Relaxed structures: NiAg2In3

In NiAg2In3, every Ag atom was replaced by Cu, Pd or Au. Each began in the structure of NiAg2In3, and the atoms and the lattice relaxed within its symmetry.

NiCu2In3 (P3m1), unstable to distortion according to a learned potential, relaxed in r2SCAN (VASP):
{"group": "P3m1", "cell": {"a": 3.455, "c": 10.774}, "sites": [["Cu", "1c", "2/3", "1/3", 0.066], ["Cu", "1c", "2/3", "1/3", 0.3956], ["In", "1a", 0, 0, 0.2261], ["In", "1a", 0, 0, 0.5657], ["In", "1c", "2/3", "1/3", 0.797], ["Ni", "1a", 0, 0, 0.9496]]}

NiPd2In3 (P3m1), unstable to distortion according to a learned potential, relaxed in r2SCAN (VASP):
{"group": "P3m1", "cell": {"a": 3.237, "c": 12.224}, "sites": [["In", "1a", 0, 0, 0.2351], ["In", "1a", 0, 0, 0.5711], ["In", "1c", "2/3", "1/3", 0.7863], ["Ni", "1a", 0, 0, 0.93], ["Pd", "1c", "2/3", "1/3", 0.0733], ["Pd", "1c", "2/3", "1/3", 0.4041]]}

NiAu2In3 (P3m1), unstable to distortion according to a learned potential, relaxed in PBEsol (VASP):
{"group": "P3m1", "cell": {"a": 3.492, "c": 11.466}, "sites": [["Au", "1c", "2/3", "1/3", 0.064], ["Au", "1c", "2/3", "1/3", 0.4039], ["In", "1a", 0, 0, 0.2318], ["In", "1a", 0, 0, 0.5775], ["In", "1c", "2/3", "1/3", 0.7923], ["Ni", "1a", 0, 0, 0.9305]]}

NiCu2In3 (P3m1), held on the lattice of NiAg2In3, relaxed in PBEsol (VASP):
{"group": "P3m1", "cell": {"a": 3.153, "c": 13.325}, "sites": [["Cu", "1c", "2/3", "1/3", 0.0736], ["Cu", "1c", "2/3", "1/3", 0.3877], ["In", "1a", 0, 0, 0.2296], ["In", "1a", 0, 0, 0.5536], ["In", "1c", "2/3", "1/3", 0.806], ["Ni", "1a", 0, 0, 0.9494]]}

NiCu2In3 (P3m1), held on the lattice of NiAg2In3, relaxed in r2SCAN (VASP):
{"group": "P3m1", "cell": {"a": 3.192, "c": 13.416}, "sites": [["Cu", "1c", "2/3", "1/3", 0.0754], ["Cu", "1c", "2/3", "1/3", 0.3808], ["In", "1a", 0, 0, 0.2269], ["In", "1a", 0, 0, 0.5428], ["In", "1c", "2/3", "1/3", 0.8171], ["Ni", "1a", 0, 0, 0.9568]]}
